Trigonal CuFeOTe from first principles

This crystal was modelled from CuFeOSe (P3m1; itself made from ZnO by substitution) by replacing Se by Te.

Method
The DFT code relaxed the cell in PBE, with the DFT code's soft PAW datasets, plane waves to 420 eV, Gaussian smearing of 0.1 eV. That geometry also served for r2SCAN. A copy was also relaxed with the machine-learned potential CHGNet 0.3.0.

Computing times, on virtual CPUs of a shared Intel Xeon (Granite Rapids) server
Method | k-points | One run
PBE | 13×13×7 | 2 min on 2 CPUs
r2SCAN | 13×13×7 | 1.9 min on 2 CPUs
HSE03 | 7×7×4 | 81 s on 6 CPUs
CHGNet 0.3.0 | n/a | under 1 s on 1 CPU
One run is the wall time to compute the 4-atom cell from scratch, at fixed geometry with those k-points, plus any analysis of its bands, orbitals and charges, which differs between methods.

The Fermi velocity is from interpolated bands, which at times puts it 10 to 20% too low. The density of states is a broadened average over interpolated bands, and can be 20% or more from the value at the Fermi level itself. Bulk CuFeOTe was computed with parallel spins. At its relaxed geometry under PBE, the lower of two antiparallel starts ends about 35 meV per magnetic atom lower, so the moment, gap and stability given are not the ground state's.

Structure
data_CuFeOTe
_symmetry_space_group_name_H-M 'P3m1'
_symmetry_Int_Tables_number 156
_cell_length_a 3.528
_cell_length_b 3.528
_cell_length_c 6.406
_cell_angle_alpha 90
_cell_angle_beta 90
_cell_angle_gamma 120
loop_
_atom_site_label
_atom_site_fract_x
_atom_site_fract_y
_atom_site_fract_z
O1 0 0 0.3963
Fe1 0.3333 0.6667 0.4261
Cu1 0 0 0.0925
Te1 0.3333 0.6667 0.8457

Properties
Property | Method and value
Formation energy (eV/atom) | PBE gives −0.264
Spin moment per atom (μB) | PBE gives 1.01, r2SCAN gives 1.04
Volume per atom (Å³) | PBE gives 17.27, CHGNet 0.3.0 gives 18.53
Density of states at E_F (states/eV per atom) | PBE gives 0.77, r2SCAN gives 0.51
Mean Fermi velocity (10⁵ m/s) | PBE gives 2.7, r2SCAN gives 3.2

It has no band gap in PBE, and the states at the Fermi level are mainly Fe d.

Stability
At 0 K, CHGNet 0.3.0 finds almost no stiffness against one strain.